Relaxed structures: CuTeBr

Sheets with different numbers of (010) layers were taken from layered CuTeBr, stacked as in the bulk. Indices refer to the conventional cell of the ordered crystal (Fddd). Each sheet stands free in vacuum, and its atoms and in-plane lattice relaxed.

CuTeBr (Fddd), relaxed in PBE+D3(BJ) (VASP):
{"group": "Fddd", "origin": 2, "cell": {"a": 4.992, "b": 22.288, "c": 22.632}, "sites": [["Br", "32h", 0.1218, 0.3064, 0.8085], ["Cu", "8a", 0.125, 0.125, 0.125], ["Cu", "8b", 0.125, 0.125, 0.625], ["Cu", "16g", 0.125, 0.125, 0.4874], ["Te", "32h", 0.012, 0.3195, 0.1814]]}

A sheet of CuTeBr (Fddd), 1 layer, relaxed in PBE+D3(BJ) (VASP):
12
Lattice="11.1729 -0.1786 0 -1.1125 5.0422 0 0 0 16.0593" pbc="T T F"
Br 1.086 1.586 6.413
Br 8.974 3.278 6.413
Te 6.733 0.655 6.854
Te 3.327 4.208 6.854
Cu 0 0 8.03
Cu 2.695 0.595 8.03
Cu -0.556 2.521 8.03
Cu 7.366 4.269 8.03
Te 6.384 2.239 9.205
Te 3.676 2.625 9.205
Br 9.52 0.803 9.646
Br 0.54 4.061 9.646

A sheet of CuTeBr (Fddd), 2 layers, relaxed in PBE+D3(BJ) (VASP):
24
Lattice="11.4224 0.0002 0 -1.0603 4.9308 0 0 0 21.6303" pbc="T T F"
Br 1.165 1.587 6.446
Br 9.197 3.344 6.446
Te 6.84 0.798 6.864
Te 3.522 4.133 6.864
Cu 0 0 7.934
Cu 2.899 0.724 8.011
Cu 7.463 4.207 8.011
Cu -0.53 2.465 8.058
Te 6.553 2.228 9.296
Te 3.809 2.703 9.296
Br 9.739 0.887 9.58
Br 0.623 4.044 9.58
Br 4.028 0.887 12.051
Br 6.334 4.044 12.051
Te 0.841 2.228 12.334
Te 9.521 2.703 12.334
Cu 8.61 0.724 13.619
Cu 5.181 2.465 13.572
Cu 1.752 4.207 13.619
Cu 5.711 0 13.696
Te 1.129 0.798 14.767
Te 9.234 4.133 14.767
Br 6.876 1.587 15.184
Br 3.486 3.344 15.184
